Relaxed structures: Ti2TaGe6

In Ti2TaGe6, one Ge atom in 24 (next to 5 Ge, 1 Ta and 4 Ti) was replaced by Si or Ga. All runs used one cell of 36 atoms, in which the atoms and the lattice relaxed.

Si substituting for Ge (next to 5 Ge, 1 Ta and 4 Ti) in Ti2TaGe6 (C222), 1 in 24, relaxed in r2SCAN:
36
Lattice="-4.9217 0.0005 -6.7718 4.9203 0.0008 -6.7708 4.9208 -8.5079 0.0013" pbc="T T T"
Ti 3.691 -6.382 -11.294
Ti 1.24 -2.118 -11.291
Ge 3.663 -7.798 -9.037
Ti 1.229 -6.38 -9.018
Ti 6.152 -6.379 -9.018
Ge 3.721 -4.953 -9.047
Ge 1.2 -3.546 -9.044
Ti -1.233 -2.125 -9.012
Ti 3.692 -2.114 -9.034
Ge 1.254 -0.705 -9.034
Ge 2.456 -7.086 -6.773
Ge 7.38 -7.096 -6.771
Ge -0.005 -5.673 -6.771
Ge 4.92 -5.67 -6.773
Ta 2.459 -4.254 -6.771
Ge 0.001 -2.841 -6.773
Ge 4.923 -2.833 -6.773
Ge 2.463 -1.418 -6.772
Ge -2.444 -1.408 -6.741
Ta -0.011 -0.007 -6.747
Ge 1.289 -7.818 -4.5
Ge 6.163 -7.807 -4.49
Ti 3.69 -6.394 -4.529
Ge 1.198 -4.964 -4.502
Ge 6.123 -4.963 -4.502
Ge -1.207 -3.515 -4.506
Ge 3.719 -3.545 -4.499
Ti 1.212 -2.115 -4.525
Si -1.277 -0.694 -4.507
Ge 3.663 -0.708 -4.497
Ge 3.664 -7.83 -2.299
Ge 3.718 -4.971 -2.272
Ge 1.203 -3.545 -2.272
Ge 1.265 -0.709 -2.263
Ta 4.919 -8.506 0
Ta 2.461 -4.253 -0.001

Si substituting for Ge (next to 5 Ge, 1 Ta and 4 Ti) in Ti2TaGe6 (C222), 1 in 24, relaxed in PBEsol:
36
Lattice="-4.8894 0.0003 -6.7465 4.8881 0.0007 -6.7454 4.8884 -8.4505 0.0012" pbc="T T T"
Ti 3.667 -6.339 -11.252
Ti 1.232 -2.104 -11.249
Ge 3.644 -7.741 -9.005
Ti 1.22 -6.337 -8.984
Ti 6.111 -6.336 -8.984
Ge 3.691 -4.924 -9.016
Ge 1.197 -3.518 -9.012
Ti -1.225 -2.111 -8.979
Ti 3.668 -2.101 -8.999
Ge 1.241 -0.705 -9.003
Ge 2.44 -7.037 -6.748
Ge 7.331 -7.045 -6.746
Ge -0.004 -5.636 -6.746
Ge 4.887 -5.634 -6.748
Ta 2.443 -4.226 -6.746
Ge 0.001 -2.82 -6.748
Ge 4.891 -2.812 -6.747
Ge -2.429 -1.401 -6.718
Ge 2.446 -1.41 -6.746
Ta -0.01 -0.006 -6.723
Ge 1.274 -7.76 -4.481
Ge 6.117 -7.75 -4.471
Ti 3.666 -6.35 -4.512
Ge 1.194 -4.935 -4.483
Ge 6.088 -4.934 -4.483
Ge -1.204 -3.489 -4.487
Ge 3.689 -3.517 -4.48
Ti 1.205 -2.101 -4.507
Si -1.261 -0.695 -4.487
Ge 3.644 -0.706 -4.478
Ge 3.644 -7.771 -2.29
Ge 3.689 -4.942 -2.266
Ge 1.2 -3.518 -2.266
Ge 1.252 -0.709 -2.257
Ta 4.887 -8.448 0
Ta 2.445 -4.224 -0.001

Si substituting for Ge (next to 5 Ge, 1 Ta and 4 Ti) in Ti2TaGe6 (C222), 1 in 24, relaxed in HSE06:
36
Lattice="-4.9078 0.0003 -6.7523 4.9063 0.0005 -6.7512 4.9069 -8.4837 0.0011" pbc="T T T"
Ti 3.681 -6.364 -11.262
Ti 1.237 -2.112 -11.259
Ge 3.65 -7.776 -9.012
Ti 1.226 -6.362 -8.991
Ti 6.135 -6.36 -8.992
Ge 3.713 -4.94 -9.023
Ge 1.193 -3.535 -9.02
Ti -1.23 -2.12 -8.986
Ti 3.682 -2.108 -9.009
Ge 1.253 -0.703 -9.01
Ge 2.449 -7.067 -6.753
Ge 7.359 -7.076 -6.752
Ge -0.004 -5.657 -6.752
Ge 4.906 -5.654 -6.754
Ta 2.452 -4.243 -6.753
Ge 0.001 -2.833 -6.754
Ge 4.909 -2.825 -6.754
Ge 2.456 -1.414 -6.752
Ge -2.438 -1.405 -6.723
Ta -0.011 -0.007 -6.726
Ge 1.287 -7.794 -4.485
Ge 6.15 -7.783 -4.475
Ti 3.68 -6.376 -4.516
Ge 1.192 -4.95 -4.487
Ge 6.102 -4.949 -4.487
Ge -1.2 -3.508 -4.492
Ge 3.711 -3.535 -4.485
Ti 1.207 -2.108 -4.512
Si -1.276 -0.693 -4.49
Ge 3.649 -0.706 -4.482
Ge 3.651 -7.805 -2.292
Ge 3.71 -4.958 -2.268
Ge 1.197 -3.535 -2.268
Ge 1.265 -0.707 -2.258
Ta 4.905 -8.482 0
Ta 2.454 -4.241 -0.001

Ga substituting for Ge (next to 5 Ge, 1 Ta and 4 Ti) in Ti2TaGe6 (C222), 1 in 24, relaxed in r2SCAN:
36
Lattice="-4.9327 0.0058 -6.7794 4.9362 0.0043 -6.782 4.9358 -8.5229 0.0051" pbc="T T T"
Ti 3.707 -6.38 -11.311
Ti 1.219 -2.138 -11.309
Ge 3.666 -7.798 -9.063
Ge 3.733 -4.955 -9.055
Ge 1.274 -0.709 -9.073
Ti 1.235 -6.39 -9.027
Ti 6.159 -6.393 -9.026
Ge 1.202 -3.549 -9.048
Ti -1.232 -2.119 -9.033
Ti 3.7 -2.141 -8.991
Ta 4.946 -8.504 -6.822
Ge 2.476 -7.106 -6.772
Ge 7.405 -7.105 -6.781
Ge 0.004 -5.673 -6.776
Ge 4.938 -5.671 -6.778
Ta -2.459 -4.255 -6.768
Ta 2.468 -4.251 -6.772
Ge -0.001 -2.817 -6.77
Ge 4.944 -2.833 -6.773
Ge -2.453 -1.396 -6.762
Ge 2.466 -1.408 -6.777
Ge 1.283 -7.818 -4.505
Ge 6.145 -7.833 -4.511
Ti 3.702 -6.364 -4.527
Ge 1.2 -4.972 -4.5
Ge 6.154 -4.979 -4.502
Ge 3.74 -3.552 -4.502
Ge -1.209 -3.491 -4.495
Ti 1.273 -2.153 -4.525
Ga -1.246 -0.713 -4.51
Ge 3.676 -0.701 -4.511
Ge 3.671 -7.83 -2.289
Ge 3.727 -4.981 -2.264
Ge 1.212 -3.555 -2.262
Ge 1.246 -0.719 -2.276
Ta 4.934 -8.516 0.003

Ga substituting for Ge (next to 5 Ge, 1 Ta and 4 Ti) in Ti2TaGe6 (C222), 1 in 24, relaxed in PBEsol:
36
Lattice="-4.8993 0.0055 -6.7541 4.9027 0.004 -6.7566 4.9023 -8.4655 0.0047" pbc="T T T"
Ti 3.681 -6.338 -11.269
Ti 1.211 -2.124 -11.267
Ge 3.647 -7.743 -9.03
Ti 1.227 -6.347 -8.994
Ti 6.119 -6.349 -8.993
Ge 3.702 -4.927 -9.024
Ge 1.198 -3.522 -9.016
Ti -1.224 -2.107 -8.999
Ti 3.674 -2.126 -8.961
Ge 1.259 -0.708 -9.04
Ta 4.912 -8.448 -6.793
Ge 7.355 -7.055 -6.756
Ge 0.003 -5.637 -6.75
Ge 4.905 -5.635 -6.753
Ge 2.45 -1.401 -6.752
Ge 2.459 -7.054 -6.748
Ta -2.443 -4.226 -6.744
Ta 2.452 -4.223 -6.748
Ge -0.001 -2.798 -6.745
Ge 4.91 -2.812 -6.748
Ge -2.437 -1.39 -6.737
Ge 1.268 -7.762 -4.486
Ge 6.104 -7.774 -4.492
Ti 3.677 -6.322 -4.511
Ge 1.197 -4.942 -4.482
Ge 6.116 -4.949 -4.483
Ge -1.206 -3.469 -4.477
Ge 3.709 -3.525 -4.483
Ti 1.262 -2.137 -4.508
Ga -1.233 -0.712 -4.491
Ge 3.655 -0.701 -4.492
Ge 3.652 -7.773 -2.283
Ge 3.696 -4.951 -2.258
Ge 1.208 -3.526 -2.257
Ge 1.235 -0.718 -2.269
Ta 4.9 -8.459 0.002

Ga substituting for Ge (next to 5 Ge, 1 Ta and 4 Ti) in Ti2TaGe6 (C222), 1 in 24, relaxed in HSE06:
36
Lattice="-4.921 0.0057 -6.7591 4.9238 0.0047 -6.7612 4.9233 -8.5013 0.0055" pbc="T T T"
Ti 3.698 -6.364 -11.276
Ti 1.214 -2.136 -11.275
Ge 3.654 -7.776 -9.038
Ti 1.23 -6.375 -9.001
Ti 6.14 -6.378 -8.997
Ge 3.726 -4.943 -9.029
Ge 1.195 -3.539 -9.022
Ti -1.231 -2.114 -9.008
Ti 3.689 -2.138 -8.962
Ge 1.272 -0.708 -9.049
Ta 0.001 -8.487 -6.757
Ta 4.934 -8.479 -6.806
Ge 2.47 -7.087 -6.752
Ge 7.387 -7.086 -6.759
Ge 0.004 -5.657 -6.755
Ge 4.925 -5.655 -6.756
Ta 2.461 -4.238 -6.75
Ge 4.931 -2.824 -6.752
Ge 2.46 -1.403 -6.757
Ta -2.453 -4.243 -6.746
Ge -0.002 -2.81 -6.749
Ge -2.45 -1.392 -6.744
Ge 1.28 -7.797 -4.489
Ge 6.134 -7.812 -4.496
Ti 3.695 -6.346 -4.513
Ge 1.194 -4.961 -4.484
Ge 6.137 -4.968 -4.485
Ge -1.203 -3.483 -4.478
Ge 3.734 -3.543 -4.485
Ti 1.275 -2.151 -4.51
Ga -1.245 -0.712 -4.495
Ge 3.665 -0.7 -4.496
Ge 3.658 -7.808 -2.281
Ge 3.719 -4.97 -2.259
Ge 1.205 -3.546 -2.257
Ge 1.244 -0.719 -2.272
